Relaxed structures: CoAl2O4

A uniaxial stress strained CoAl2O4 along [110]. Positive strain is tensile. Indices refer to the conventional cell of the ordered crystal (Fd-3m). The atoms and the rest of the lattice relaxed, so that the only stress is the imposed one.

CoAl2O4 (Fd-3m), -1.2% uniaxial strain along [110], spin-polarized, relaxed in LDA (VASP):
{"group": "Imma", "cell": {"a": 5.596, "b": 5.672, "c": 8.057}, "sites": [["Al", "4a", 0, 0, 0], ["Al", "4c", 0.25, 0.25, 0.25], ["Co", "4e", 0, 0.25, 0.6277], ["O", "8h", 0, 0.0268, 0.2351], ["O", "8i", 0.2246, 0.25, 0.0142]]}

CoAl2O4 (Fd-3m), -2.4% uniaxial strain along [110], spin-polarized, relaxed in LDA (VASP):
{"group": "Imma", "cell": {"a": 5.528, "b": 5.678, "c": 8.105}, "sites": [["Al", "4a", 0, 0, 0], ["Al", "4c", 0.25, 0.25, 0.25], ["Co", "4e", 0, 0.25, 0.6298], ["O", "8h", 0, 0.0263, 0.2338], ["O", "8i", 0.2264, 0.25, 0.0148]]}

CoAl2O4 (Fd-3m), -3.6% uniaxial strain along [110], spin-polarized, relaxed in LDA (VASP):
{"group": "Imma", "cell": {"a": 5.46, "b": 5.686, "c": 8.15}, "sites": [["Al", "4a", 0, 0, 0], ["Al", "4c", 0.25, 0.25, 0.25], ["Co", "4e", 0, 0.25, 0.6322], ["O", "8h", 0, 0.0258, 0.2325], ["O", "8i", 0.2284, 0.25, 0.0154]]}

CoAl2O4 (Fd-3m), -3.6% uniaxial strain along [110], other dimensions held, spin-polarized, relaxed in LDA (VASP):
{"group": "Imma", "cell": {"a": 5.46, "b": 5.664, "c": 8.009}, "sites": [["Al", "4a", 0, 0, 0], ["Al", "4c", 0.25, 0.25, 0.25], ["Co", "4e", 0, 0.25, 0.6321], ["O", "8h", 0, 0.0267, 0.2341], ["O", "8i", 0.2272, 0.25, 0.0142]]}
